Crystal record: RbNiFeF6 (C2/c)

The starting structure is that of CsNi2F6 (Imma), with the Ni on one of its sites replaced by Fe, and Cs replaced by Rb.

Method
VASP relaxed the atoms and the lattice in PBE+U, with PBE PAW potentials (F, Fe_pv, Ni_pv, Rb_sv), a 520 eV cutoff, Gaussian smearing of 0.05 eV, U = 5.3 eV on Fe d, U = 6.2 eV on Ni d and 4×4×4 k-points along the computed cell's own vectors. r2SCAN was run once at that geometry, with no U, from the same starting spins. The spins are collinear and spin–orbit coupling is left out, so no moment has an orbital part. An atom's moment is the part within a sphere round it, so the atoms' moments needn't add up to the cell's. In a test, such moments on V to Ni lay typically 0.2 to 0.4 μB from measured ordered moments. In a test, a search of spin orders like the one below ended with antiparallel spins for three in four known antiferromagnets, and with parallel ones for seven in eight ferromagnets.

Computing times, on virtual CPUs of a shared Intel Xeon server
Method | k-points | Work | Runs | Total CPU time
PBE+U (VASP) | 4×4×4 | 1 cell of 18 atoms, relaxed | 12 | 13 h
r2SCAN (VASP) | 4×4×4 | 1 cell of 18 atoms, fixed geometry | 1 | 2.6 h
A total includes any relaxation, mostly from another method's geometry, and further runs for band edges, spin states, other properties or references, whose cells and meshes can differ.

The relaxed crystal lies within 0.1 Å of the higher symmetry Imma. In a test of crystals so near a higher symmetry, about one in twenty had stopped over 1 meV per atom short of its minimum. The PBE+U formation energy is against the pure elements, each relaxed by the same method but with no U on Fe or Ni. It includes the fitted corrections of Wang et al. (2021) that the Materials Project uses: −0.462 eV for each F, −2.256 eV for each Fe and −2.541 eV for each Ni. In a test on known compounds, such values lay typically 0.05 eV per atom from measured enthalpies, and over 0.18 in one case of ten. It doesn't show whether the crystal is stable against other compounds.

Structure
The crystal is monoclinic (C2/c). Its 18-atom cell in fractional coordinates:
a, b, c = 7.378, 7.378, 7.376 Å; α, β, γ = 119.3°, 120.76°, 89.97°
F 0.1856 0.8262 0.7584
F 0.5707 0.8284 0.1441
F 0.8157 0.5734 0.6441
F 0.8144 0.1738 0.2416
F 0.8256 0.5756 0.25
F 0.4363 0.1863 0.25
F 0.1843 0.4266 0.3559
F 0.4321 0.5728 0.2584
F 0.4293 0.1716 0.8559
F 0.5637 0.8137 0.75
F 0.5679 0.4272 0.7416
F 0.1744 0.4244 0.75
Fe 0.5 0.5 0.5
Fe 0.5 0 0
Ni 0 0.5 0.5
Ni 0.5 0.5 0
Rb 0.8934 0.1434 0.75
Rb 0.1066 0.8566 0.25

Spin moments in μB, in the same order of atoms:
PBE+U: −0.06 −0.10 0.10 −0.06 0.00 0.00 0.10 0.06 −0.10 0.00 0.06 0.00 4.42 −4.42 1.84 −1.84 0.00 0.00
r2SCAN: −0.07 −0.13 0.13 −0.07 0.00 0.00 0.13 0.07 −0.13 0.00 0.07 0.00 4.26 −4.26 1.76 −1.76 0.00 0.00

Results
Property | Method and value
Net spin moment of the 18-atom cell | PBE+U gives 0.00 μB, r2SCAN gives 0.00 μB
Formation energy | PBE+U gives −2.692 eV/atom
Volume | PBE+U gives 15.76 Å³ per atom

In PBE+U the state given has antiparallel spins that cancel, and a gap at the computed k-points. Its spins started with sizes of 5 μB on Fe and 1 μB on Ni. The crystal was first relaxed from a start with parallel spins, and two other patterns of signs were then tried at that geometry. The lower lay 32 meV per atom of Fe or Ni below the first state, so it was relaxed in its turn and is the one given. The first had parallel spins, with a net moment of 14.00 μB for this cell. An order that wasn't tried may lie lower. The relaxation kept the symmetry of the atoms and their starting spins. Any distortions of under 0.02 Å were then averaged out. The crystal started in the space group Imma and ended in C2/c. That change may belong to this one state at 0 K, and need not be seen in a sample.